Relaxed structures: CoPtSe4

A uniaxial stress strained CoPtSe4 along [010]. Positive strain is tensile. Indices refer to the conventional cell of the ordered crystal (P2/m). On the hexagonal axes of the simpler crystal in which Co and Pt aren't told apart, [010] is of the type <11-20>. The atoms and the rest of the lattice relaxed, so that the only stress is the imposed one.

CoPtSe4 (P2/m), -3% uniaxial strain along [010], relaxed in r2SCAN+rVV10:
{"group": "P2/m", "cell": {"a": 5.073, "b": 3.513, "c": 6.361, "beta": 91.48}, "sites": [["Co", "1a", 0, 0, 0], ["Pt", "1f", 0, 0.5, 0.5], ["Se", "2m", 0.2551, 0, 0.3174], ["Se", "2n", 0.2439, 0.5, 0.8485]]}

CoPtSe4 (P2/m), -3% uniaxial strain along [010], relaxed in rVV10:
{"group": "P2/m", "cell": {"a": 5.148, "b": 3.586, "c": 6.495, "beta": 91.29}, "sites": [["Co", "1a", 0, 0, 0], ["Pt", "1f", 0, 0.5, 0.5], ["Se", "2m", 0.2567, 0, 0.3161], ["Se", "2n", 0.2445, 0.5, 0.8487]]}

CoPtSe4 (P2/m), -1.5% uniaxial strain along [010], relaxed in r2SCAN+rVV10:
{"group": "P2/m", "cell": {"a": 5.038, "b": 3.567, "c": 6.329, "beta": 91.07}, "sites": [["Co", "1a", 0, 0, 0], ["Pt", "1f", 0, 0.5, 0.5], ["Se", "2m", 0.2547, 0, 0.3189], ["Se", "2n", 0.2438, 0.5, 0.8497]]}

CoPtSe4 (P2/m), -1.5% uniaxial strain along [010], relaxed in rVV10:
{"group": "P2/m", "cell": {"a": 5.115, "b": 3.642, "c": 6.462, "beta": 90.91}, "sites": [["Co", "1a", 0, 0, 0], ["Pt", "1f", 0, 0.5, 0.5], ["Se", "2m", 0.2561, 0, 0.3176], ["Se", "2n", 0.2444, 0.5, 0.8499]]}

CoPtSe4 (P2/m), +1.5% uniaxial strain along [010], relaxed in r2SCAN+rVV10:
{"group": "P2/m", "cell": {"a": 4.992, "b": 3.676, "c": 6.267, "beta": 90.05}, "sites": [["Co", "1a", 0, 0, 0], ["Pt", "1f", 0, 0.5, 0.5], ["Se", "2m", 0.253, 0, 0.3201], ["Se", "2n", 0.2431, 0.5, 0.8503]]}

CoPtSe4 (P2/m), +1.5% uniaxial strain along [010], relaxed in rVV10:
{"group": "P2/m", "cell": {"a": 5.064, "b": 3.752, "c": 6.402, "beta": 90.03}, "sites": [["Co", "1a", 0, 0, 0], ["Pt", "1f", 0, 0.5, 0.5], ["Se", "2m", 0.2544, 0, 0.3191], ["Se", "2n", 0.2438, 0.5, 0.8508]]}

CoPtSe4 (P2/m), +3% uniaxial strain along [010], relaxed in r2SCAN+rVV10:
{"group": "P2/m", "cell": {"a": 4.976, "b": 3.73, "c": 6.236, "beta": 90.5}, "sites": [["Co", "1a", 0, 0, 0], ["Pt", "1f", 0, 0.5, 0.5], ["Se", "2m", 0.2519, 0, 0.6796], ["Se", "2n", 0.2425, 0.5, 0.1498]]}

CoPtSe4 (P2/m), +3% uniaxial strain along [010], relaxed in rVV10:
{"group": "P2/m", "cell": {"a": 5.043, "b": 3.808, "c": 6.372, "beta": 90.44}, "sites": [["Co", "1a", 0, 0, 0], ["Pt", "1f", 0, 0.5, 0.5], ["Se", "2m", 0.2534, 0, 0.6807], ["Se", "2n", 0.2436, 0.5, 0.1492]]}

CoPtSe4 (P2/m), +3% uniaxial strain along [010], other dimensions held, relaxed in r2SCAN+rVV10:
{"group": "P2/m", "cell": {"a": 5.013, "b": 3.73, "c": 6.297, "beta": 90.6}, "sites": [["Co", "1a", 0, 0, 0], ["Pt", "1f", 0, 0.5, 0.5], ["Se", "2m", 0.2486, 0, 0.3231], ["Se", "2n", 0.2403, 0.5, 0.8528]]}

CoPtSe4 (P2/m), +3% uniaxial strain along [010], other dimensions held, relaxed in rVV10:
{"group": "P2/m", "cell": {"a": 5.088, "b": 3.808, "c": 6.432, "beta": 90.51}, "sites": [["Co", "1a", 0, 0, 0], ["Pt", "1f", 0, 0.5, 0.5], ["Se", "2m", 0.25, 0, 0.3216], ["Se", "2n", 0.2411, 0.5, 0.853]]}
